Relaxed structures: InSb

The crystal structure of InSb was changed from zinc blende to wurtzite, Immm, NiAs type or I-4m2. The composition was held, and the atoms and the lattice relaxed within each structure's symmetry.

InSb (Immm), unstable to distortion according to a learned potential, relaxed in PBE:
{"group": "Immm", "cell": {"a": 3.266, "b": 5.635, "c": 6.129}, "sites": [["In", "2a", 0, 0, 0], ["Sb", "2c", 0, 0, 0.5]]}

InSb (P63/mmc), relaxed in PBE:
{"group": "P6_3/mmc", "cell": {"a": 4.275, "c": 7.421}, "sites": [["In", "2a", 0, 0, 0], ["Sb", "2c", "1/3", "2/3", 0.25]]}

InSb (I-4m2), relaxed in PBE:
{"group": "I-4m2", "cell": {"a": 5.971, "c": 3.179}, "sites": [["In", "2d", 0, 0.5, 0.75], ["Sb", "2a", 0, 0, 0]]}
